Relaxed structures: Ca2AgIn

Films of Ca2AgIn with (110) faces were cut to different thicknesses. Each has the bulk's composition, and bare surfaces. The in-plane lattice was held at the bulk's, and all atoms relaxed.

The (110) surface of Ca2AgIn (Fm-3m), 5.3 Å film, relaxed in PBEsol:
8
Lattice="5.265 0 0 0 7.4459 0 0 0 15.6325" pbc="T T F"
Ca 0 1.875 6.357
Ca 0 5.571 6.357
In 2.633 0 6.72
Ag 2.633 3.723 6.998
Ag 0 0 8.635
In 0 3.723 8.913
Ca 2.633 1.848 9.275
Ca 2.633 5.598 9.275

The (110) surface of Ca2AgIn (Fm-3m), 5.3 Å film, relaxed in r2SCAN:
8
Lattice="5.3309 0 0 0 7.5391 0 0 0 15.6325" pbc="T T F"
Ca 0 1.893 6.373
Ca 0 5.646 6.373
In 2.665 0 6.672
Ag 2.665 3.77 6.967
Ag 0 0 8.665
In 0 3.77 8.96
Ca 2.665 1.877 9.259
Ca 2.665 5.662 9.259

The (110) surface of Ca2AgIn (Fm-3m), 7.9 Å film, relaxed in PBEsol:
12
Lattice="5.265 0 0 0 7.4459 0 0 0 18.265" pbc="T T F"
In 2.633 0 6.476
Ca 0 1.855 6.472
Ca 0 5.591 6.472
Ag 2.633 3.723 6.848
Ag 0 0 9.132
Ca 2.633 1.806 9.132
In 0 3.723 9.132
Ca 2.633 5.639 9.132
Ag 2.633 3.723 11.417
In 2.633 0 11.789
Ca 0 1.855 11.793
Ca 0 5.591 11.793

The (110) surface of Ca2AgIn (Fm-3m), 7.9 Å film, relaxed in r2SCAN:
12
Lattice="5.3309 0 0 0 7.5391 0 0 0 18.265" pbc="T T F"
In 2.665 0 6.436
Ca 0 1.867 6.459
Ca 0 5.672 6.459
Ag 2.665 3.77 6.817
Ag 0 0 9.132
Ca 2.665 1.832 9.132
In 0 3.77 9.132
Ca 2.665 5.707 9.132
Ag 2.665 3.77 11.448
In 2.665 0 11.829
Ca 0 1.867 11.806
Ca 0 5.672 11.806

The (110) surface of Ca2AgIn (Fm-3m), 10.5 Å film, relaxed in PBEsol:
16
Lattice="5.265 0 0 0 7.4459 0 0 0 20.8975" pbc="T T F"
Ca 0 1.839 6.329
Ca 0 5.607 6.329
In 2.633 0 6.623
Ag 2.633 3.723 6.947
Ag 0 0 8.784
In 0 3.723 8.849
Ca 2.633 1.822 9.243
Ca 2.633 5.624 9.243
Ca 0 1.901 11.654
Ca 0 5.545 11.654
In 2.633 0 12.048
Ag 2.633 3.723 12.113
Ag 0 0 13.951
In 0 3.723 14.275
Ca 2.633 1.884 14.568
Ca 2.633 5.562 14.568

The (110) surface of Ca2AgIn (Fm-3m), 10.5 Å film, relaxed in r2SCAN:
16
Lattice="5.3309 0 0 0 7.5391 0 0 0 20.8975" pbc="T T F"
Ca 0 1.853 6.306
Ca 0 5.686 6.306
In 2.665 0 6.55
Ag 2.665 3.77 6.902
Ag 0 0 8.776
In 0 3.77 8.847
Ca 2.665 1.842 9.214
Ca 2.665 5.697 9.214
Ca 0 1.927 11.684
Ca 0 5.612 11.684
In 2.665 0 12.051
Ag 2.665 3.77 12.121
Ag 0 0 13.995
In 0 3.77 14.348
Ca 2.665 1.916 14.591
Ca 2.665 5.623 14.591
